Crystal record: Zr2Hf2AlN3 (P3m1)

This crystal was built from Zr2Ti2AlN3 (P3m1; itself made from Ti4AlN3 by substitution) by replacing Ti by Hf.

How was it computed?
Structure relaxed by LDA in a DFT program. Relaxed separately: the machine-learned potential PET-OMat-S and r2SCAN.

Computing times, on virtual CPUs of a shared Intel Xeon (Granite Rapids) server
Method | k-points | One run
LDA | 12×12×1 | 2.3 min on 1 CPU
r2SCAN | 12×12×1 | 1.8 min on 1 CPU
HSE06 | 7×7×1 | 5.9 min on 2 CPUs
PET-OMat-S | n/a | under 1 s on 1 CPU
One run is the wall time to compute the 16-atom cell from scratch, at fixed geometry with those k-points, plus any analysis of its bands, orbitals and charges, which differs between methods.

The density of states is a broadened average over interpolated bands, and can be 20% or more from the value at the Fermi level itself.

Where are the atoms?
Trigonal, P3m1 (No. 156), with a = 3.172 Å, c = 24.585 Å
N 1a (0, 0, 0.1038), 1c (2/3, 1/3, 0.6040), 1b (1/3, 2/3, 0.5006), 1a (0, 0, 0.3969), 1c (2/3, 1/3, 0.8918), 1b (1/3, 2/3, 0.0011)
Al 1a (0, 0, 0.7506), 1c (2/3, 1/3, 0.2503)
Hf 1c (2/3, 1/3, 0.4464), 1a (0, 0, 0.5546), 1b (1/3, 2/3, 0.8429), 1c (2/3, 1/3, 0.0540)
Zr 1b (1/3, 2/3, 0.6572), 1b (1/3, 2/3, 0.1569), 1a (0, 0, 0.9450), 1b (1/3, 2/3, 0.3441)

What does the calculation predict?
Property | Method and value
Formation energy (eV/atom) | LDA gives −1.732, PET-OMat-S gives −1.480, r2SCAN gives −1.574
Volume per atom (Å³) | LDA gives 13.39, PET-OMat-S gives 14.07, r2SCAN gives 13.94
Bulk modulus (GPa) | PET-OMat-S gives 176
Density of states within 0.4 eV of E_F (states/eV per atom) | LDA gives 0.23, r2SCAN gives 0.23

It has no band gap in LDA, and the states at the Fermi level are mainly Zr d and Hf d.

What is known of its stability?
At 0 K, PET-OMat-S finds no imaginary vibration in a supercell of 64 atoms.